Crystal record: NaLiS2 (P63/mmc)

The starting structure is that of NaS (P6_3/mmc), with half of the Na replaced by Li in one ordered arrangement.

GPAW relaxed the cell in PBE, with GPAW's PBE PAW data sets, plane waves to 400 eV, Gaussian smearing of 0.02 eV. That geometry also served for G0W0@PBE (VASP). A copy was also relaxed with the machine-learned potential SevenNet-l3i5+D3(BJ).

Computing times, on virtual CPUs of a shared server
Method | k-points | One run
PBE (GPAW) | 7×7×3 | 24 s on 2 CPUs
r2SCAN (VASP) | 7×7×3 | not given
HSE06 (VASP) | 4×4×1 | not given
G0W0@PBE (VASP) | 3×3×1 | not given
SevenNet-l3i5+D3(BJ) | n/a | under 1 s on 1 CPU
One run is the wall time to compute the 8-atom cell from scratch, at fixed geometry with those k-points, plus any analysis of its bands, orbitals and charges, which differs between methods.

A machine-learned potential finds that this structure, once disturbed, distorts and gains at least 5 meV per atom. The G0W0@PBE gap is rough, as its k-mesh is coarse. The formation energy's elemental references include the S8 molecule.

Property | Method and value
Band gap (eV) | PBE gives 0.89, G0W0@PBE gives 2.83
Formation energy (eV/atom) | PBE gives −0.895, SevenNet-l3i5+D3(BJ) gives −1.032
Volume per atom (Å³) | PBE gives 19.89, SevenNet-l3i5+D3(BJ) gives 18.40
Bulk modulus (GPa) | SevenNet-l3i5+D3(BJ) gives 41
Harmonic-mean electron mass (m_e) | PBE gives 0.387
Harmonic-mean hole mass (m_e) | PBE gives 0.76

In PBE the gap is direct; the valence edge is mainly S p; the conduction edge is mainly S p and S s.

At 0 K, PBE finds it unstable, with imaginary vibration at the zone centre (down to 54i cm⁻¹).

data_NaLiS2
_symmetry_space_group_name_H-M 'P63/mmc'
_symmetry_Int_Tables_number 194
_cell_length_a 4.181
_cell_length_b 4.181
_cell_length_c 10.514
_cell_angle_alpha 90
_cell_angle_beta 90
_cell_angle_gamma 120
loop_
_atom_site_label
_atom_site_fract_x
_atom_site_fract_y
_atom_site_fract_z
Li1 0.3333 0.6667 0.25
Na1 0 0 0
S1 0.6667 0.3333 0.148

Na has 6 S at 2.87 Å; Li has 6 S at 2.64 Å.